Orthorhombic PbCu3InS4 from first principles

This crystal was derived from BaCu3InS4 (Ama2) by replacing Ba by Pb.

Method
The geometry is from r2SCAN (VASP, 520 eV cutoff) under symmetry constraints. Single-point runs followed with the hybrid HSE06 (VASP). Values from PBEsol (GPAW) follow a separate relaxation.

Computing times, on virtual CPUs of a shared Intel Xeon server
Method | k-points | One run
r2SCAN (VASP) | 2×4×4 | not given
PBEsol (GPAW) | 2×4×4 | 2.8 min on 4 CPUs
rSCAN (GPAW) | 2×4×4 | 6.1 min on 8 CPUs
r2SCANh (VASP) | 1×2×2 | not given
HSE06 (VASP) | 1×2×2 | not given
One run is the wall time to compute the 18-atom cell from scratch, at fixed geometry with those k-points, plus any analysis of its bands, orbitals and charges, which differs between methods.

Spin-orbit coupling is left out of the properties listed below, though the crystal holds Pb. The formation energy's elemental references include the S8 molecule. Optical values are for the mean permittivity over polarisations, from direct transitions, broadened by 0.1 eV or more, and lack excitons, local fields and phonons. They have a k-mesh of their own (4×6×6), which can leave them a few per cent off. For HSE06 they come from the transitions of r2SCAN, all moved by the difference between the direct gaps, which can jump by a few tenths of an eV where that gap changes its k-point or its bands. The onset of absorption is not the band gap. In tests on known crystals, it was typically 23% too low in PBEsol and 8% too low in r2SCAN, but 9% too high with the hybrid HSE06.

Structure
{"space_group": "Ama2 (No. 40)", "abc_angstrom": [10.359, 10.587, 6.646], "angles": [90, 90, 90], "sites": [["S", "4b", 0.25, 0.081, 0.7731], ["S", "4b", 0.75, 0.0881, 0.2308], ["S", "8c", 0.0709, 0.2554, 0.2602], ["Cu", "4b", 0.25, 0.1212, 0.2862], ["Cu", "8c", 0.1263, 0.2235, 0.5905], ["In", "4b", 0.25, 0.3758, 0.0942], ["Pb", "4a", 0, 0, 0.0101]]}

Properties
Property | Method and value
Band gap (eV) | r2SCAN gives 0.97, HSE06 gives 1.80, PBEsol gives 0.73
Formation energy (eV/atom) | r2SCAN gives −0.452, PBEsol gives −0.356
Volume per atom (Å³) | r2SCAN gives 20.25, PBEsol gives 19.69
Onset of strong absorption (10 per μm), in eV | r2SCAN gives 1.83, HSE06 gives 2.50, PBEsol gives 1.52

In r2SCAN the gap is indirect; the valence edge is mainly Cu d and S p.

Stability
At 0 K, the machine-learned potential PET-OMat-S finds it unstable, with imaginary vibration at the zone centre (down to 35i cm⁻¹).